Relaxed structures: CaF2

Superlattices of CaF2 and HgF2 were built with (001) interfaces. Each has n planes of Ca and then n of Hg, and n was varied. Each stands free: its atoms and lattice relaxed, so the two kinds of layer share one in-plane lattice. The two pure crystals are given unstrained, in the same structure.

CaHgF4 (P4/mmm), 1 + 1 superlattice, relaxed in PBEsol (VASP):
{"group": "P4/mmm", "cell": {"a": 3.882, "c": 5.505}, "sites": [["Ca", "1d", 0.5, 0.5, 0.5], ["F", "4i", 0, 0.5, 0.2574], ["Hg", "1a", 0, 0, 0]]}

CaHgF4 (P4/mmm), 1 + 1 superlattice, relaxed in LDA (GPAW):
{"group": "P4/mmm", "cell": {"a": 3.809, "c": 5.409}, "sites": [["Ca", "1d", 0.5, 0.5, 0.5], ["F", "4i", 0, 0.5, 0.2579], ["Hg", "1a", 0, 0, 0]]}

CaHgF4 (P4/nmm), 2 + 2 superlattice, relaxed in PBEsol (VASP):
{"group": "P4/nmm", "origin": 2, "cell": {"a": 3.88, "c": 11.007}, "sites": [["Ca", "2c", 0.25, 0.25, 0.8777], ["F", "2a", 0.25, 0.75, 0], ["F", "2b", 0.25, 0.75, 0.5], ["F", "4f", 0.25, 0.75, 0.2436], ["Hg", "2c", 0.25, 0.25, 0.3727]]}

CaHgF4 (P4/nmm), 2 + 2 superlattice, relaxed in LDA (GPAW):
{"group": "P4/nmm", "origin": 2, "cell": {"a": 3.807, "c": 10.813}, "sites": [["Ca", "2c", 0.25, 0.25, 0.8782], ["F", "2a", 0.25, 0.75, 0], ["F", "2b", 0.25, 0.75, 0.5], ["F", "4f", 0.25, 0.75, 0.243], ["Hg", "2c", 0.25, 0.25, 0.3723]]}

HgF2 (Fm-3m), relaxed in LDA (GPAW):
{"group": "Fm-3m", "cell": {"a": 5.452}, "sites": [["F", "8c", 0.25, 0.25, 0.25], ["Hg", "4a", 0, 0, 0]]}
